Relaxed structures: La2NiZnO6

A uniaxial stress strained La2NiZnO6 along [0001]. Positive strain is tensile. The atoms and the rest of the lattice relaxed, so that the only stress is the imposed one.

La2NiZnO6 (R-3), relaxed in PBEsol (VASP):
{"group": "R-3", "cell": {"a": 5.497, "c": 13.019}, "sites": [["La", "6c", 0, 0, 0.2488], ["Ni", "3a", 0, 0, 0], ["O", "18f", 0.0158, 0.5689, 0.7483], ["Zn", "3b", 0, 0, 0.5]]}

La2NiZnO6 (R-3), relaxed in LDA (CP2K):
{"group": "R-3", "cell": {"a": 5.446, "c": 12.952}, "sites": [["La", "6c", 0, 0, 0.2491], ["Ni", "3a", 0, 0, 0], ["O", "18f", 0.0155, 0.5624, 0.7479], ["Zn", "3b", 0, 0, 0.5]]}

La2NiZnO6 (R-3), -1.5% uniaxial strain along [0001], relaxed in PBEsol (VASP):
{"group": "R-3", "cell": {"a": 5.524, "c": 12.823}, "sites": [["La", "6c", 0, 0, 0.2485], ["Ni", "3a", 0, 0, 0], ["O", "18f", 0.0166, 0.5711, 0.7487], ["Zn", "3b", 0, 0, 0.5]]}

La2NiZnO6 (R-3), -1.5% uniaxial strain along [0001], relaxed in LDA (CP2K):
{"group": "R-3", "cell": {"a": 5.474, "c": 12.756}, "sites": [["La", "6c", 0, 0, 0.2489], ["Ni", "3a", 0, 0, 0], ["O", "18f", 0.0163, 0.5651, 0.7483], ["Zn", "3b", 0, 0, 0.5]]}

La2NiZnO6 (R-3), +1.5% uniaxial strain along [0001], relaxed in PBEsol (VASP):
{"group": "R-3", "cell": {"a": 5.471, "c": 13.214}, "sites": [["La", "6c", 0, 0, 0.2492], ["Ni", "3a", 0, 0, 0], ["O", "18f", 0.0149, 0.5666, 0.7478], ["Zn", "3b", 0, 0, 0.5]]}

La2NiZnO6 (R-3), +1.5% uniaxial strain along [0001], relaxed in LDA (CP2K):
{"group": "R-3", "cell": {"a": 5.418, "c": 13.145}, "sites": [["La", "6c", 0, 0, 0.2495], ["Ni", "3a", 0, 0, 0], ["O", "18f", 0.0145, 0.5594, 0.7474], ["Zn", "3b", 0, 0, 0.5]]}

La2NiZnO6 (R-3), +3% uniaxial strain along [0001], relaxed in PBEsol (VASP):
{"group": "R-3", "cell": {"a": 5.445, "c": 13.409}, "sites": [["La", "6c", 0, 0, 0.2499], ["Ni", "3a", 0, 0, 0], ["O", "18f", 0.0138, 0.5643, 0.7472], ["Zn", "3b", 0, 0, 0.5]]}

La2NiZnO6 (R-3), +3% uniaxial strain along [0001], relaxed in LDA (CP2K):
{"group": "R-3", "cell": {"a": 5.392, "c": 13.339}, "sites": [["La", "6c", 0, 0, 0.2502], ["Ni", "3a", 0, 0, 0], ["O", "18f", 0.0134, 0.5567, 0.7468], ["Zn", "3b", 0, 0, 0.5]]}

La2NiZnO6 (R-3), +3% uniaxial strain along [0001], other dimensions held, relaxed in PBEsol (VASP):
{"group": "R-3", "cell": {"a": 5.497, "c": 13.409}, "sites": [["La", "6c", 0, 0, 0.2493], ["Ni", "3a", 0, 0, 0], ["O", "18f", 0.0152, 0.5687, 0.7475], ["Zn", "3b", 0, 0, 0.5]]}

La2NiZnO6 (R-3), +3% uniaxial strain along [0001], other dimensions held, relaxed in LDA (CP2K):
{"group": "R-3", "cell": {"a": 5.446, "c": 13.339}, "sites": [["La", "6c", 0, 0, 0.2497], ["Ni", "3a", 0, 0, 0], ["O", "18f", 0.0148, 0.5615, 0.7471], ["Zn", "3b", 0, 0, 0.5]]}
